Relaxed structures: Ag2TeS

Films of Ag2TeS with (110) faces were cut to different thicknesses. Each has the bulk's composition, and bare surfaces. Indices refer to the conventional cell of the ordered crystal (Cmc21). The in-plane lattice was held at the bulk's, and all atoms relaxed.

The (110) surface of Ag2TeS (Cmc21), 4.1 Å film, relaxed in PBEsol:
8
Lattice="8.233 0 0 0 5.6247 0 0 0 16.1155" pbc="T T F"
S 8.028 2.551 6.462
Ag 6.046 1.339 6.899
Te 3.862 0.05 7.517
Ag 0.538 0.527 7.594
Ag 4.654 3.347 8.522
Te 7.978 3.823 8.599
Ag 1.929 2.535 9.217
S 3.911 1.323 9.653

The (110) surface of Ag2TeS (Cmc21), 12.2 Å film, relaxed in PBEsol:
24
Lattice="8.233 0 0 0 5.6247 0 0 0 24.2706" pbc="T T F"
Ag 0.268 1.288 6.905
S 6.87 3.04 7.123
Ag 2.605 2.767 7.651
Te 0.573 4.476 7.804
Te 4.754 4.761 7.965
S 2.884 0.666 8.825
Ag 6.484 1.177 8.858
Ag 4.286 2.779 9.813
Ag 8.184 5.003 10.423
Ag 2.608 0.872 11.289
S 6.942 1.364 11.334
Te 0.727 2.83 11.877
Te 4.843 3.167 12.393
S 2.826 4.632 12.937
Ag 6.724 5.124 12.981
Ag 4.067 0.994 13.848
Ag 0.17 3.218 14.458
Ag 2.368 4.82 15.412
S 7.001 5.331 15.445
Te 0.638 1.236 16.306
Te 4.69 1.52 16.467
Ag 6.722 3.229 16.619
S 2.753 2.957 17.147
Ag 4.385 4.709 17.365
